Orthorhombic Mg4Fe2O7 from first principles

The starting structure is that of Ca4Mn2O7 (Cmce), with Mn replaced by Fe, and Ca replaced by Mg.

Method
VASP relaxed the atoms and the lattice in PBE+U, with PBE PAW potentials (O, Mg, Fe_pv), a 520 eV cutoff, Gaussian smearing of 0.05 eV, U = 5.3 eV on Fe d and 5×5×3 k-points along the computed cell's own vectors. r2SCAN was run once at that geometry, with no U, from the same starting spins. The spins are collinear and spin–orbit coupling is left out, so no moment has an orbital part. An atom's moment is the part within a sphere round it, so the atoms' moments needn't add up to the cell's. In a test, such moments on V to Ni lay typically 0.2 to 0.4 μB from measured ordered moments. In a test, a search of spin orders like the one below ended with antiparallel spins for three in four known antiferromagnets, and with parallel ones for seven in eight ferromagnets.

Computing times, on virtual CPUs of a shared Intel Xeon server
Method | k-points | Work | Runs | Total CPU time
PBE+U (VASP) | 5×5×3 | 1 cell of 26 atoms, relaxed | 8 | 2.5 h
r2SCAN (VASP) | 5×5×3 | 1 cell of 26 atoms, fixed geometry | 1 | 43 min
A total includes any relaxation, mostly from another method's geometry, and further runs for band edges, spin states, other properties or references, whose cells and meshes can differ.

The PBE+U formation energy is against the pure elements, each relaxed by the same method but with no U on Fe. It includes the fitted corrections of Wang et al. (2021) that the Materials Project uses: −0.687 eV for each O and −2.256 eV for each Fe. In a test on known compounds, such values lay typically 0.05 eV per atom from measured enthalpies, and over 0.18 in one case of ten. It doesn't show whether the crystal is stable against other compounds.

Structure
The crystal is orthorhombic (Cmce). Its 26-atom cell in fractional coordinates:
a, b, c = 6.462, 6.462, 8.666 Å; α, β, γ = 90°, 90°, 50.09°
O 0.5 0.5 0
O 0 0 0.5
O 0.8814 0.1186 0.8422
O 0.3814 0.6186 0.6578
O 0.6186 0.3814 0.3422
O 0.1186 0.8814 0.1578
O 0.0464 0.6089 0.3727
O 0.8911 0.4536 0.1273
O 0.4536 0.8911 0.8727
O 0.6089 0.0464 0.6273
O 0.9536 0.3911 0.6273
O 0.1089 0.5464 0.8727
O 0.3911 0.9536 0.3727
O 0.5464 0.1089 0.1273
Mg 0.9805 0.3423 0.3772
Mg 0.1577 0.5195 0.1228
Mg 0.5195 0.1577 0.8772
Mg 0.3423 0.9805 0.6228
Mg 0.6577 0.0195 0.3772
Mg 0.4805 0.8423 0.1228
Mg 0.8423 0.4805 0.8772
Mg 0.0195 0.6577 0.6228
Fe 0.7682 0.2318 0.1313
Fe 0.7318 0.2682 0.6313
Fe 0.2682 0.7318 0.3687
Fe 0.2318 0.7682 0.8687

Spin moments in μB, in the same order of atoms:
PBE+U: 0.00 0.00 0.02 −0.02 0.02 −0.02 −0.08 0.08 −0.08 0.08 0.08 −0.08 −0.08 0.08 −0.01 0.01 −0.01 0.01 −0.01 0.01 −0.01 0.01 4.18 4.18 −4.18 −4.18
r2SCAN: 0.00 0.00 0.03 −0.03 0.03 −0.03 −0.10 0.10 −0.10 0.10 0.10 −0.10 −0.10 0.10 −0.01 0.01 −0.01 0.01 −0.01 0.01 −0.01 0.01 3.95 3.95 −3.95 −3.95

Results
Net spin moment of the 26-atom cell: PBE+U gives 0.00 μB, r2SCAN gives 0.00 μB
Formation energy: PBE+U gives −2.333 eV/atom
Volume: PBE+U gives 10.68 Å³ per atom

In PBE+U the state given has antiparallel spins that cancel, and a gap at the computed k-points. Its spins started with sizes of 5 μB on Fe. The crystal was first relaxed from a start with parallel spins, and two other patterns of signs were then tried at that geometry. The lower lay 157 meV per atom of Fe below the first state, so it was relaxed in its turn and is the one given. The first had parallel spins, with a net moment of 20.00 μB for this cell. An order that wasn't tried may lie lower. The relaxation kept the symmetry of the atoms and their starting spins. Any distortions of under 0.02 Å were then averaged out.